Relaxed structures: SeTe

Biaxial strain was applied to SeTe in the (001) plane. Positive strain is tensile. The atoms and the rest of the lattice relaxed, so that the only stress is the imposed one.

SeTe (C2/m), unstable to distortion according to a learned potential, relaxed in r2SCAN+D3(BJ) (VASP):
{"group": "C2/m", "cell": {"a": 5.96, "b": 8.821, "c": 4.872, "beta": 108.48}, "sites": [["Se", "4i", 0.2033, 0, 0.6178], ["Te", "4e", 0.25, 0.25, 0]]}

SeTe (C2/m), unstable to distortion according to a learned potential, relaxed in rev-vdW-DF2 (VASP):
{"group": "C2/m", "cell": {"a": 6.004, "b": 8.961, "c": 4.749, "beta": 107.85}, "sites": [["Se", "4i", 0.206, 0, 0.6096], ["Te", "4e", 0.25, 0.25, 0]]}

SeTe (C2/m), unstable to distortion according to a learned potential, relaxed in optPBE-vdW (VASP):
{"group": "C2/m", "cell": {"a": 6.062, "b": 8.977, "c": 4.95, "beta": 107.93}, "sites": [["Se", "4i", 0.2039, 0, 0.6153], ["Te", "4e", 0.25, 0.25, 0]]}

SeTe (C2/m), unstable to distortion according to a learned potential, relaxed in LDA (SIESTA) (doubtful: it relaxed to a cell whose proportions differ from the given one's by over 8%):
{"group": "C2/m", "cell": {"a": 6.001, "b": 8.984, "c": 4.463, "beta": 106.88}, "sites": [["Se", "4i", 0.2105, 0, 0.5937], ["Te", "4e", 0.25, 0.25, 0]]}

SeTe (C2/m), -2% biaxial strain in the (001) plane, relaxed in r2SCAN+D3(BJ) (VASP) (doubtful):
{"group": "C2/m", "cell": {"a": 5.842, "b": 8.664, "c": 4.953, "beta": 107.28}, "sites": [["Se", "4i", 0.2051, 0, 0.6147], ["Te", "4e", 0.25, 0.25, 0]]}

SeTe (C2/m), -2% biaxial strain in the (001) plane, relaxed in rev-vdW-DF2 (VASP):
{"group": "C2/m", "cell": {"a": 5.884, "b": 8.814, "c": 4.847, "beta": 106.62}, "sites": [["Se", "4i", 0.2077, 0, 0.6078], ["Te", "4e", 0.25, 0.25, 0]]}

SeTe (C2/m), -2% biaxial strain in the (001) plane, relaxed in optPBE-vdW (VASP):
{"group": "C2/m", "cell": {"a": 5.941, "b": 8.793, "c": 5.047, "beta": 106.74}, "sites": [["Se", "4i", 0.2057, 0, 0.6121], ["Te", "4e", 0.25, 0.25, 0]]}

SeTe (C2/m), -2% biaxial strain in the (001) plane, relaxed in LDA (SIESTA) (doubtful: it relaxed to a cell whose proportions differ from the given one's by over 8%):
{"group": "C2/m", "cell": {"a": 5.883, "b": 8.805, "c": 4.594, "beta": 105.28}, "sites": [["Se", "4i", 0.212, 0, 0.5938], ["Te", "4e", 0.25, 0.25, 0]]}

SeTe (C2/m), -1% biaxial strain in the (001) plane, relaxed in r2SCAN+D3(BJ) (VASP) (doubtful):
{"group": "C2/m", "cell": {"a": 5.903, "b": 8.752, "c": 4.906, "beta": 107.9}, "sites": [["Se", "4i", 0.2041, 0, 0.6163], ["Te", "4e", 0.25, 0.25, 0]]}

SeTe (C2/m), -1% biaxial strain in the (001) plane, relaxed in rev-vdW-DF2 (VASP):
{"group": "C2/m", "cell": {"a": 5.945, "b": 8.904, "c": 4.794, "beta": 107.33}, "sites": [["Se", "4i", 0.2069, 0, 0.6093], ["Te", "4e", 0.25, 0.25, 0]]}

SeTe (C2/m), -1% biaxial strain in the (001) plane, relaxed in optPBE-vdW (VASP):
{"group": "C2/m", "cell": {"a": 6.002, "b": 8.882, "c": 5.0, "beta": 107.33}, "sites": [["Se", "4i", 0.2047, 0, 0.6137], ["Te", "4e", 0.25, 0.25, 0]]}

SeTe (C2/m), -1% biaxial strain in the (001) plane, relaxed in LDA (SIESTA) (doubtful: it relaxed to a cell whose proportions differ from the given one's by over 8%):
{"group": "C2/m", "cell": {"a": 5.942, "b": 8.895, "c": 4.526, "beta": 106.09}, "sites": [["Se", "4i", 0.2114, 0, 0.5938], ["Te", "4e", 0.25, 0.25, 0]]}

SeTe (C2/m), +1% biaxial strain in the (001) plane, relaxed in r2SCAN+D3(BJ) (VASP) (doubtful):
{"group": "C2/m", "cell": {"a": 6.022, "b": 8.929, "c": 4.809, "beta": 109.12}, "sites": [["Se", "4i", 0.2024, 0, 0.6197], ["Te", "4e", 0.25, 0.25, 0]]}

SeTe (C2/m), +1% biaxial strain in the (001) plane, relaxed in rev-vdW-DF2 (VASP):
{"group": "C2/m", "cell": {"a": 6.065, "b": 9.084, "c": 4.661, "beta": 108.56}, "sites": [["Se", "4i", 0.2055, 0, 0.611], ["Te", "4e", 0.25, 0.25, 0]]}

SeTe (C2/m), +1% biaxial strain in the (001) plane, relaxed in optPBE-vdW (VASP):
{"group": "C2/m", "cell": {"a": 6.123, "b": 9.062, "c": 4.899, "beta": 108.46}, "sites": [["Se", "4i", 0.2029, 0, 0.6166], ["Te", "4e", 0.25, 0.25, 0]]}

SeTe (C2/m), +1% biaxial strain in the (001) plane, relaxed in LDA (SIESTA) (doubtful: it relaxed to a cell whose proportions differ from the given one's by over 8%):
{"group": "C2/m", "cell": {"a": 6.061, "b": 9.075, "c": 4.403, "beta": 107.61}, "sites": [["Se", "4i", 0.2095, 0, 0.5936], ["Te", "4e", 0.25, 0.25, 0]]}

SeTe (C2/m), +2% biaxial strain in the (001) plane, relaxed in r2SCAN+D3(BJ) (VASP):
{"group": "C2/m", "cell": {"a": 6.082, "b": 9.017, "c": 4.755, "beta": 109.7}, "sites": [["Se", "4i", 0.2015, 0, 0.6214], ["Te", "4e", 0.25, 0.25, 0]]}

SeTe (C2/m), +2% biaxial strain in the (001) plane, relaxed in rev-vdW-DF2 (VASP):
{"group": "C2/m", "cell": {"a": 6.124, "b": 9.174, "c": 4.595, "beta": 109.14}, "sites": [["Se", "4i", 0.2047, 0, 0.6115], ["Te", "4e", 0.25, 0.25, 0]]}

SeTe (C2/m), +2% biaxial strain in the (001) plane, relaxed in optPBE-vdW (VASP):
{"group": "C2/m", "cell": {"a": 6.184, "b": 9.152, "c": 4.84, "beta": 108.99}, "sites": [["Se", "4i", 0.202, 0, 0.6178], ["Te", "4e", 0.25, 0.25, 0]]}

SeTe (C2/m), +2% biaxial strain in the (001) plane, relaxed in LDA (SIESTA) (doubtful: it relaxed to a cell whose proportions differ from the given one's by over 8%):
{"group": "C2/m", "cell": {"a": 6.12, "b": 9.164, "c": 4.346, "beta": 108.3}, "sites": [["Se", "4i", 0.2084, 0, 0.5934], ["Te", "4e", 0.25, 0.25, 0]]}

SeTe (C2/m), +2% biaxial strain in the (001) plane, other dimensions held, relaxed in r2SCAN+D3(BJ) (VASP) (doubtful):
{"group": "C2/m", "cell": {"a": 6.082, "b": 9.017, "c": 4.869, "beta": 108.85}, "sites": [["Se", "4i", 0.1992, 0, 0.624], ["Te", "4e", 0.25, 0.25, 0]]}

SeTe (C2/m), +2% biaxial strain in the (001) plane, other dimensions held, relaxed in rev-vdW-DF2 (VASP):
{"group": "C2/m", "cell": {"a": 6.125, "b": 9.174, "c": 4.737, "beta": 108.29}, "sites": [["Se", "4i", 0.2023, 0, 0.616], ["Te", "4e", 0.25, 0.25, 0]]}

SeTe (C2/m), +2% biaxial strain in the (001) plane, other dimensions held, relaxed in optPBE-vdW (VASP):
{"group": "C2/m", "cell": {"a": 6.184, "b": 9.152, "c": 4.96, "beta": 108.23}, "sites": [["Se", "4i", 0.1998, 0, 0.6206], ["Te", "4e", 0.25, 0.25, 0]]}

SeTe (C2/m), +2% biaxial strain in the (001) plane, other dimensions held, relaxed in LDA (SIESTA) (doubtful: it relaxed to a cell whose proportions differ from the given one's by over 8%):
{"group": "C2/m", "cell": {"a": 6.122, "b": 9.164, "c": 4.471, "beta": 107.23}, "sites": [["Se", "4i", 0.2062, 0, 0.5994], ["Te", "4e", 0.25, 0.25, 0]]}
